Monoclinic Fe2InP from first principles

The starting structure is that of OsSi (P2_13), with Os replaced by Fe and Si replaced by equal parts of In and P in one ordered arrangement.

VASP relaxed the cell in PBEsol, with PBE PAW potentials (P, Fe, In_d), a 450 eV cutoff, Gaussian smearing of 0.1 eV. That geometry also served for LAK (VASP).

Computing times, on virtual CPUs of a shared server
Method | k-points | One run
PBEsol (VASP) | 8×8×8 | 3.1 min on 8 CPUs
LAK (VASP) | 8×8×8 | 4.4 min on 16 CPUs
One run is the wall time to compute the 8-atom cell from scratch, at fixed geometry with those k-points, plus any analysis of its bands, orbitals and charges, which differs between methods.

The density of states is a broadened average over interpolated bands, and can be 20% or more from the value at the Fermi level itself. The formation energy's elemental references include orthorhombic P. The spins were started parallel, and another order may lie lower.

Formation energy (eV/atom): PBEsol gives −0.094
Spin moment per atom (μB): PBEsol gives 0.55, LAK gives 1.01
Volume per atom (Å³): PBEsol gives 13.54
Density of states at E_F (states/eV per atom): PBEsol gives 0.70, LAK gives 0.40

It has no band gap in PBEsol, and the states at the Fermi level are mainly Fe d. LDA in the program GPAW has no result, as it didn't converge within the allowed steps. Local-orbital PBE in the program CP2K has no result, as it didn't converge within the allowed steps.

The crystal is monoclinic (P21). Its primitive cell in POSCAR format:
Fe2InP
1.0
5.0933 0 0.0012
0 4.7014 0
0.3623 0 4.5238
P Fe In
2 4 2
Direct
0.9309 0.3462 0.3131
0.0691 0.8462 0.6869
0.705 0.6273 0.6114
0.295 0.1273 0.3886
0.091 0.3844 0.8436
0.909 0.8844 0.1564
0.4216 0.642 0.1709
0.5784 0.142 0.8291